Relaxed structures: BaAg3Sb2

One point defect at a time was put into BaAg3Sb2: Ag vacancy (next to 7 Ag and 3 Sb); Sb vacancy (5-fold site); N interstitial. The perfect cell has 24 atoms. Its lattice was held, and the atoms relaxed.

BaAg3Sb2 (P-1), relaxed in r2SCAN:
{"group": "P-1", "cell": {"a": 4.674, "b": 8.383, "c": 9.121, "alpha": 113.96, "beta": 104.85, "gamma": 90.0}, "sites": [["Ag", "2i", 0.0415, 0.3888, 0.0844], ["Ag", "2i", 0.306, 0.5393, 0.6119], ["Ag", "2i", 0.4103, 0.3519, 0.8202], ["Ba", "2i", 0.1453, 0.0704, 0.2906], ["Sb", "2i", 0.1936, 0.6971, 0.3871], ["Sb", "2i", 0.4782, 0.8078, 0.9551]]}

BaAg3Sb2 (P-1), relaxed in PBEsol:
{"group": "P-1", "cell": {"a": 4.587, "b": 8.306, "c": 8.969, "alpha": 114.17, "beta": 104.81, "gamma": 90.0}, "sites": [["Ag", "2i", 0.0403, 0.3868, 0.0804], ["Ag", "2i", 0.3066, 0.5393, 0.6132], ["Ag", "2i", 0.411, 0.3532, 0.8221], ["Ba", "2i", 0.1454, 0.0708, 0.2911], ["Sb", "2i", 0.1935, 0.6966, 0.3871], ["Sb", "2i", 0.4768, 0.8072, 0.9539]]}

BaAg3Sb2 (P-1), relaxed in r2SCAN+D3(BJ):
{"group": "P-1", "cell": {"a": 4.638, "b": 8.313, "c": 9.047, "alpha": 114.13, "beta": 104.85, "gamma": 90.0}, "sites": [["Ag", "2i", 0.0413, 0.3884, 0.0839], ["Ag", "2i", 0.306, 0.5389, 0.612], ["Ag", "2i", 0.4096, 0.3489, 0.819], ["Ba", "2i", 0.1454, 0.0701, 0.2909], ["Sb", "2i", 0.1942, 0.6995, 0.3883], ["Sb", "2i", 0.478, 0.8085, 0.9547]]}

A neutral Ag vacancy (next to 7 Ag and 3 Sb) in BaAg3Sb2 (P-1), 24-atom cell, relaxed in r2SCAN:
23
Lattice="-8.8165 -2.3369 -0.0076 0 9.3475 0 -5.2885 2.3369 -7.6122" pbc="T T T"
Ba -11.779 4.661 -7.054
Ba -11.795 9.357 -7.025
Sb -5.559 4.548 -6.133
Sb -5.579 9.489 -6.144
Sb -9.696 2.341 -5.153
Sb -9.762 7.002 -5.215
Ag -8.104 4.714 -4.962
Ag -8.123 9.304 -4.972
Ag -5.952 7.02 -4.832
Ag -3.512 4.649 -4.107
Ag -3.554 9.371 -4.116
Ag -10.667 -0.013 -3.508
Ag -10.648 4.684 -3.505
Ag -7.608 2.337 -3.116
Ag -8.099 7.003 -2.83
Ag -6.039 -0.08 -2.652
Ag -6.017 4.752 -2.652
Sb -4.495 2.332 -2.434
Sb -4.396 7.018 -2.341
Sb -8.611 0.084 -1.458
Sb -8.597 4.582 -1.449
Ba -2.368 4.655 -0.569
Ba -2.362 0.023 -0.542

A neutral Ag vacancy (next to 7 Ag and 3 Sb) in BaAg3Sb2 (P-1), 24-atom cell, relaxed in PBEsol:
23
Lattice="-8.6709 -2.2933 0.0236 0 9.1733 0 -5.1743 2.2933 -7.5104" pbc="T T T"
Ba -11.567 4.572 -6.929
Ba -11.563 9.185 -6.923
Sb -5.459 4.433 -6.005
Sb -5.488 9.347 -6.018
Sb -9.529 2.297 -5.076
Sb -9.606 6.872 -5.145
Ag -7.954 4.632 -4.853
Ag -7.977 9.122 -4.85
Ag -5.866 6.891 -4.758
Ag -3.489 9.178 -4.064
Ag -3.435 4.579 -4.049
Ag -10.47 -0.022 -3.423
Ag -10.426 4.608 -3.415
Ag -7.469 2.294 -3.067
Ag -7.957 6.871 -2.771
Ag -5.934 -0.095 -2.634
Ag -5.909 4.678 -2.646
Sb -4.41 2.289 -2.399
Sb -4.282 6.884 -2.296
Sb -8.45 0.097 -1.427
Sb -8.426 4.483 -1.409
Ba -2.326 0.027 -0.545
Ba -2.326 4.564 -0.544

A neutral Sb vacancy (5-fold site) in BaAg3Sb2 (P-1), 24-atom cell, relaxed in r2SCAN:
23
Lattice="-8.8165 -2.3369 -0.0076 0 9.3475 0 -5.2885 2.3369 -7.6122" pbc="T T T"
Ba -11.792 4.693 -7.056
Ba -11.782 9.323 -7.049
Sb -5.621 4.65 -6.492
Sb -5.628 9.342 -6.136
Sb -9.807 2.354 -5.194
Sb -9.733 6.993 -5.19
Ag -8.02 4.657 -4.957
Ag -5.822 6.849 -4.772
Ag -5.788 2.469 -4.711
Ag -8.131 9.361 -4.716
Ag -3.666 4.719 -4.257
Ag -3.522 9.318 -4.112
Ag -10.7 0.032 -3.611
Ag -10.65 4.647 -3.552
Ag -8.027 2.205 -2.895
Ag -7.958 7.164 -2.889
Ag -6.11 0.044 -2.672
Ag -5.955 4.645 -2.609
Sb -4.324 2.287 -2.264
Sb -4.423 7.074 -2.311
Sb -8.567 4.685 -1.491
Ba -2.349 -0.044 -0.494
Ba -2.351 4.702 -0.536

A neutral Sb vacancy (5-fold site) in BaAg3Sb2 (P-1), 24-atom cell, relaxed in PBEsol:
23
Lattice="-8.6709 -2.2933 0.0236 0 9.1733 0 -5.1743 2.2933 -7.5104" pbc="T T T"
Ba -11.573 4.594 -6.936
Ba -11.544 9.144 -6.914
Sb -5.495 4.557 -6.391
Sb -5.455 9.148 -6.05
Sb -9.626 2.307 -5.118
Sb -9.518 6.848 -5.103
Ag -7.878 4.541 -4.861
Ag -5.753 2.392 -4.651
Ag -5.863 6.721 -4.687
Ag -7.922 9.2 -4.747
Ag -3.586 4.583 -4.186
Ag -3.413 9.192 -4.034
Ag -10.475 4.547 -3.477
Ag -10.35 0.02 -3.421
Ag -7.936 2.134 -2.804
Ag -7.902 7.15 -2.744
Ag -5.977 0.065 -2.621
Ag -5.872 4.542 -2.595
Sb -4.209 2.254 -2.258
Sb -4.358 6.941 -2.307
Sb -8.422 4.629 -1.487
Ba -2.316 -0.05 -0.483
Ba -2.31 4.617 -0.538

A neutral N interstitial in BaAg3Sb2 (P-1), 24-atom cell, relaxed in r2SCAN:
25
Lattice="-8.8165 -2.3369 -0.0076 0 9.3475 0 -5.2885 2.3369 -7.6122" pbc="T T T"
Ba -11.612 4.856 -7.113
Ba -11.563 9.122 -7.034
N -10.116 6.981 -6.921
Sb -5.486 4.691 -6.277
Sb -5.507 9.313 -6.253
Sb -9.719 2.322 -5.317
Ag -8.048 4.569 -5.018
Ag -8.049 9.408 -4.952
Ag -6.023 2.336 -4.908
Sb -9.639 6.98 -4.947
Ag -6.305 6.99 -4.939
Ag -3.513 4.663 -4.207
Ag -3.54 9.322 -4.048
Ag -10.658 0.033 -3.605
Ag -10.671 4.603 -3.628
Ag -8.04 2.334 -2.901
Ag -6.053 4.616 -2.766
Ag -6.063 0.05 -2.654
Sb -4.422 2.321 -2.511
Ag -7.646 7.002 -2.512
Sb -4.472 7.005 -2.543
Sb -8.679 0.009 -1.528
Sb -8.706 4.652 -1.536
Ba -2.346 -0.013 -0.655
Ba -2.611 4.669 -0.562

A neutral N interstitial in BaAg3Sb2 (P-1), 24-atom cell, relaxed in PBEsol:
25
Lattice="-8.6709 -2.2933 0.0236 0 9.1733 0 -5.1743 2.2933 -7.5104" pbc="T T T"
Ba -11.416 4.747 -7.005
Ba -11.379 8.976 -6.953
N -9.943 6.855 -6.86
Sb -5.419 4.577 -6.188
Sb -5.414 9.15 -6.157
Sb -9.563 2.274 -5.227
Ag -7.908 4.512 -4.887
Sb -9.509 6.853 -4.875
Ag -5.885 2.284 -4.779
Ag -6.035 6.853 -4.817
Ag -7.894 9.202 -4.83
Ag -3.481 4.574 -4.168
Ag -3.491 9.156 -4.018
Ag -10.466 0.054 -3.533
Ag -10.479 4.498 -3.545
Ag -7.898 2.292 -2.86
Ag -5.936 4.538 -2.716
Ag -5.939 0.043 -2.614
Ag -7.576 6.876 -2.562
Sb -4.307 2.281 -2.419
Sb -4.35 6.876 -2.446
Sb -8.514 0.015 -1.499
Sb -8.537 4.565 -1.506
Ba -2.299 -0.014 -0.627
Ba -2.536 4.583 -0.525

A neutral N interstitial in BaAg3Sb2 (P-1), 24-atom cell, relaxed in r2SCAN+D3(BJ):
25
Lattice="-8.7448 -2.319 0.0055 0 9.2759 0 -5.2342 2.319 -7.5297" pbc="T T T"
Ba -11.515 4.804 -7.03
Ba -11.467 9.067 -6.955
N -10.03 6.928 -6.86
Sb -5.43 4.656 -6.209
Sb -5.445 9.242 -6.184
Sb -9.64 2.306 -5.27
Ag -7.976 4.537 -4.974
Sb -9.555 6.928 -4.888
Ag -6.231 6.937 -4.876
Ag -7.975 9.339 -4.914
Ag -5.958 2.319 -4.844
Ag -3.484 4.625 -4.154
Ag -3.507 9.253 -4.01
Ag -10.563 0.036 -3.556
Ag -10.58 4.566 -3.58
Ag -7.974 2.316 -2.862
Ag -6 4.577 -2.704
Ag -6.006 0.048 -2.601
Sb -4.373 2.302 -2.454
Ag -7.594 6.945 -2.488
Sb -4.426 6.951 -2.49
Sb -8.607 0.008 -1.497
Sb -8.638 4.614 -1.505
Ba -2.333 -0.014 -0.64
Ba -2.574 4.634 -0.55
